Relaxed structures: AgCu4Sn

In AgCu4Sn, one Sn atom in 4 was replaced by Al, In or Pb. All runs used one cell of 24 atoms, in which the atoms and the lattice relaxed.

Al substituting for Sn in AgCu4Sn (F-43m), 1 in 4, relaxed in r2SCAN (VASP):
{"group": "P-43m", "cell": {"a": 6.943}, "sites": [["Ag", "4e", 0.2577, 0.2577, 0.2577], ["Al", "1b", 0.5, 0.5, 0.5], ["Cu", "4e", 0.125, 0.125, 0.875], ["Cu", "12i", 0.128, 0.3766, 0.6234], ["Sn", "3d", 0, 0, 0.5]]}

Al substituting for Sn in AgCu4Sn (F-43m), 1 in 4, relaxed in PBEsol (GPAW):
{"group": "P-43m", "cell": {"a": 6.919}, "sites": [["Ag", "4e", 0.2566, 0.2566, 0.2566], ["Al", "1b", 0.5, 0.5, 0.5], ["Cu", "4e", 0.1251, 0.1251, 0.8749], ["Cu", "12i", 0.128, 0.3767, 0.6233], ["Sn", "3d", 0, 0, 0.5]]}

In substituting for Sn in AgCu4Sn (F-43m), 1 in 4, relaxed in r2SCAN (VASP):
{"group": "P-43m", "cell": {"a": 6.978}, "sites": [["Ag", "4e", 0.2527, 0.2527, 0.2527], ["Cu", "4e", 0.1247, 0.1247, 0.8753], ["Cu", "12i", 0.1244, 0.3749, 0.6251], ["In", "1b", 0.5, 0.5, 0.5], ["Sn", "3d", 0, 0, 0.5]]}

In substituting for Sn in AgCu4Sn (F-43m), 1 in 4, relaxed in PBEsol (GPAW):
{"group": "P-43m", "cell": {"a": 6.951}, "sites": [["Ag", "4e", 0.2523, 0.2523, 0.2523], ["Cu", "4e", 0.1247, 0.1247, 0.8753], ["Cu", "12i", 0.1246, 0.3751, 0.6249], ["In", "1b", 0.5, 0.5, 0.5], ["Sn", "3d", 0, 0, 0.5]]}

Pb substituting for Sn in AgCu4Sn (F-43m), 1 in 4, relaxed in r2SCAN (VASP):
{"group": "P-43m", "cell": {"a": 7.006}, "sites": [["Ag", "4e", 0.2476, 0.2476, 0.2476], ["Cu", "4e", 0.1244, 0.1244, 0.8756], ["Cu", "12i", 0.1214, 0.3735, 0.6265], ["Pb", "1b", 0.5, 0.5, 0.5], ["Sn", "3d", 0, 0, 0.5]]}

Pb substituting for Sn in AgCu4Sn (F-43m), 1 in 4, relaxed in PBEsol (GPAW):
{"group": "P-43m", "cell": {"a": 6.976}, "sites": [["Ag", "4e", 0.2478, 0.2478, 0.2478], ["Cu", "4e", 0.1244, 0.1244, 0.8756], ["Cu", "12i", 0.1217, 0.3736, 0.6264], ["Pb", "1b", 0.5, 0.5, 0.5], ["Sn", "3d", 0, 0, 0.5]]}
